Relaxed structures: CdSnO3

One point defect at a time was put into CdSnO3: Sn vacancy; O interstitial. The perfect cell has 40 atoms. Its lattice was held, and the atoms relaxed.

CdSnO3 (R-3), relaxed in LDA (Quantum ESPRESSO):
{"group": "R-3", "cell": {"a": 5.438, "c": 14.731}, "sites": [["Cd", "6c", 0, 0, 0.3666], ["O", "18f", 0.022, 0.6371, 0.4223], ["Sn", "6c", 0, 0, 0.1531]]}

A neutral Sn vacancy in CdSnO3 (R-3), 40-atom cell, spin-polarized, relaxed in LDA (Quantum ESPRESSO):
{"group": "R3", "cell": {"a": 10.877, "c": 14.731}, "sites": [["Cd", "3a", 0, 0, 0.3452], ["Cd", "3a", 0, 0, 0.632], ["Cd", "9b", 0.0044, 0.503, 0.6376], ["Cd", "9b", 0.1654, 0.8317, 0.7014], ["O", "9b", 0.0042, 0.8436, 0.25], ["O", "9b", 0.0067, 0.3174, 0.5763], ["O", "9b", 0.0117, 0.8186, 0.5783], ["O", "9b", 0.0221, 0.6746, 0.0912], ["O", "9b", 0.0339, 0.2002, 0.0807], ["O", "9b", 0.1566, 0.0159, 0.7557], ["O", "9b", 0.1619, 0.4808, 0.0897], ["O", "9b", 0.1791, 0.1504, 0.911], ["Sn", "3a", 0, 0, 0.8468], ["Sn", "9b", 0.0033, 0.4986, 0.1533], ["Sn", "9b", 0.0092, 0.509, 0.849]]}

A neutral O interstitial in CdSnO3 (R-3), 40-atom cell, relaxed in LDA (Quantum ESPRESSO):
41
Lattice="0 6.2797 4.9104 -5.4383 -3.1398 4.9104 5.4383 -3.1398 4.9104" pbc="T T T"
Sn -0.007 -0.043 2.216
O 0.718 -1.497 3.527
O -1.605 0.115 3.582
O 0.899 1.28 3.587
Cd 2.719 -1.65 4.386
Cd -0.013 3.103 4.363
Cd -2.837 -1.438 4.503
Cd 0.013 -0.027 5.369
O 1.624 2.894 6.147
O -0.618 4.557 6.14
O 1.768 -2.971 6.19
O -3.647 -2.915 6.197
O 4.304 -1.78 6.183
O -3.527 -0.163 6.218
O 2.041 -0.17 6.177
O -1.133 -1.668 6.253
O -0.953 1.761 6.258
Sn -0.045 -3.168 7.119
Sn -2.81 1.515 7.052
Sn 2.736 1.491 7.146
Sn 2.693 -1.635 7.527
Sn 0.07 3.094 7.501
Sn -2.747 -1.599 7.58
O -2.267 3.305 7.99
O 0.603 -4.622 8.488
O -1.654 -3.037 8.489
O 0.898 -1.854 8.468
O 3.406 0.02 8.479
O -2.091 0.121 8.461
O 1.157 1.645 8.462
O -4.355 1.67 8.456
O 3.649 2.823 8.492
O -1.307 2.743 9.001
Cd -0.047 -0.005 9.26
Cd -0.11 -3.169 10.256
Cd -2.787 1.51 10.313
Cd 2.736 1.495 10.311
O 1.515 -0.207 10.993
O -0.956 -1.354 11.087
O -0.735 1.424 11.13
Sn -0.018 -0.024 12.438
